Crystal record: Cr3AgSe8 (C2/m)

Cr3AgSe8 was modelled from Cr3AgO8 (C2/m) by replacing O by Se.

Method
We optimised the atoms and lattice with plane-wave PBEsol in VASP, keeping the symmetry. We then ran r2SCAN (VASP) and TASK (VASP) on the result.

Computing times, on virtual CPUs of a shared Intel Xeon server
Method | k-points | One run
PBEsol (VASP) | 6×6×4 | not given
r2SCAN (VASP) | 6×6×4 | not given
TASK (VASP) | 6×6×4 | not given
HSE06 (VASP) | 3×3×2 | not given
PBEsol+DMFT (w2dynamics) | 6×6×4 | 19 min on 8 CPUs
One run is the wall time to compute the 12-atom cell from scratch, at fixed geometry with those k-points, plus any analysis of its bands, orbitals and charges, which differs between methods. DMFT's k-points and times are for primitive cells, which can have fewer atoms, and one run covers its bands and all the iterations of its loop.

TASK is a meta-GGA for band gaps, whose exchange depends strongly on the kinetic energy density, with LDA correlation. The density of states is a broadened average over interpolated bands, and can be 20% or more from the value at the Fermi level itself. The spins were started parallel, and another order may lie lower.

Structure
The crystal is monoclinic (C2/m). Its primitive cell in extended XYZ format, in Å:
12
Lattice="5.1462 -3.4892 0.1388 5.1462 3.4892 0.1388 -0.086 0 7.4725" pbc="T T T"
Se 2.424 0 3.769
Se 7.782 0 3.981
Se 2.792 0 0.119
Se 7.415 0 7.631
Se 5.003 -1.751 5.655
Se 5.203 1.751 2.096
Se 5.203 -1.751 2.096
Se 5.003 1.751 5.655
Cr -0.043 0 3.736
Cr 3.766 0 2.037
Cr 6.441 0 5.713
Ag 0 0 0

Properties
Formation energy (eV/atom): PBEsol gives −0.111
Spin moment per atom (μB): PBEsol gives 0.28, r2SCAN gives 0.31, TASK gives 0.31
Volume per atom (Å³): PBEsol gives 22.37
Density of states within 0.4 eV of E_F (states/eV per atom): PBEsol gives 0.42, r2SCAN gives 0.37, TASK gives 0.37

It has no band gap in PBEsol, and the states at the Fermi level are mainly Cr d and Se p. Dynamical mean-field theory (PBEsol+DMFT in w2dynamics; U = 5.7 eV and J = 0.7 eV on Cr d; a static U of 3 eV on Se p) describes the paramagnet at 600 K. Such results depend on U and J, and some true Mott insulators stay metals. The paramagnet is a metal whose carriers scatter off the localised d electrons of Cr, so no mass enhancement is given. It has unscreened d moments of up to 3.2 μB.